La2BiTe (I41/amd)

The starting structure is a calculated one from the Alexandria database (agm003614076).

How was it computed?
The geometry is from r2SCAN (our DFT code, 500 eV cutoff) under symmetry constraints. Single-point runs followed with the hybrid HSE06 (our DFT code). Values from PBEsol (our DFT code) and the machine-learned potential PET-MAD-S 1.6 follow a separate relaxation.

Computing times, on virtual CPUs of a shared AMD EPYC server
Method | k-points | One run
r2SCAN (our DFT code) | 7×7×7 | 77 s on 1 CPU
r2SCAN (VASP) | 7×7×7 | not given
PBEsol (our DFT code) | 7×7×7 | 50 s on 1 CPU
r2SCAN+SOC (our DFT code) | 7×7×7 | 3.1 min on 2 CPUs
HSE06 (our DFT code) | 7×7×7 | 40 s on 16 CPUs
HISS (our DFT code) | 7×7×7 | 46 s on 16 CPUs
PET-MAD-S 1.6 | n/a | under 1 s on 1 CPU
One run is the wall time to compute the 8-atom cell from scratch, at fixed geometry with those k-points, plus any analysis of its bands, orbitals and charges, which differs between methods.

HSE06 tends to make a metal's bands too wide and its moments too large, so a GGA is often nearer to measurement. The density of states is a broadened average over interpolated bands, and can be 20% or more from the value at the Fermi level itself.

What does the calculation predict?
Property | r2SCAN | HSE06 | PBEsol | PET-MAD-S 1.6
Formation energy (eV/atom) | −1.598 | n/a | −1.352 | −1.616
Volume per atom (Å³) | 35.61 | n/a | 33.96 | 35.45
Bulk modulus (GPa) | n/a | n/a | 57 | 48
Density of states at E_F (states/eV per atom) | 0.50 | 0.40 | 0.51 | n/a
Shear modulus (GPa) | n/a | n/a | 29 | 21
Debye temperature from elasticity (K) | n/a | n/a | 201 | 174
Highest phonon at Γ (cm⁻¹) | n/a | n/a | 142 | 117

It has no band gap in r2SCAN. It has none in HSE06 or HISS either.

What is known of its stability?
At 0 K, PBEsol finds no imaginary vibration at the zone centre.

Where are the atoms?
The crystal is tetragonal (I41/amd). Its primitive cell in POSCAR format:
La2BiTe
1.0
-3.2892 3.2892 6.583
3.2892 -3.2892 6.583
3.2892 3.2892 -6.583
Te La Bi
2 4 2
Direct
0 0 0
0.75 0.25 0.5
0.7489 0.7489 0
0.0011 0.5011 0.5
0.4989 0.9989 0.5
0.2511 0.2511 0
0.25 0.75 0.5
0.5 0.5 0